Relaxed structures: In

In pure In, one In atom in 27 was replaced by Cd or Pb. All runs used one cell of 27 atoms, in which the atoms and the lattice relaxed.

Cd substituting for In in In (I4/mmm), 1 in 27, relaxed in r2SCAN:
{"group": "I4/mmm", "cell": {"a": 10.243, "c": 13.41}, "sites": [["Cd", "2a", 0, 0, 0], ["In", "4e", 0, 0, 0.3349], ["In", "8h", 0.167, 0.167, 0.5], ["In", "8i", 0, 0.3292, 0], ["In", "16m", 0.1651, 0.1651, 0.1665], ["In", "16n", 0, 0.3348, 0.3346]]}

Cd substituting for In in In (I4/mmm), 1 in 27, relaxed in PBEsol:
{"group": "I4/mmm", "cell": {"a": 10.135, "c": 13.379}, "sites": [["Cd", "2a", 0, 0, 0], ["In", "4e", 0, 0, 0.3347], ["In", "8h", 0.1678, 0.1678, 0.5], ["In", "8i", 0, 0.3317, 0], ["In", "16m", 0.1651, 0.1651, 0.1658], ["In", "16n", 0, 0.333, 0.3328]]}

Pb substituting for In in In (I4/mmm), 1 in 27, relaxed in r2SCAN:
{"group": "I4/mmm", "cell": {"a": 10.078, "c": 14.028}, "sites": [["In", "4e", 0, 0, 0.3321], ["In", "8h", 0.1653, 0.1653, 0.5], ["In", "8i", 0, 0.3362, 0], ["In", "16m", 0.1688, 0.1688, 0.1675], ["In", "16n", 0, 0.3337, 0.3329], ["Pb", "2a", 0, 0, 0]]}

Pb substituting for In in In (I4/mmm), 1 in 27, relaxed in PBEsol:
{"group": "I4/mmm", "cell": {"a": 9.986, "c": 13.914}, "sites": [["In", "4e", 0, 0, 0.3317], ["In", "8h", 0.1655, 0.1655, 0.5], ["In", "8i", 0, 0.3359, 0], ["In", "16m", 0.1686, 0.1686, 0.1673], ["In", "16n", 0, 0.3334, 0.3329], ["Pb", "2a", 0, 0, 0]]}
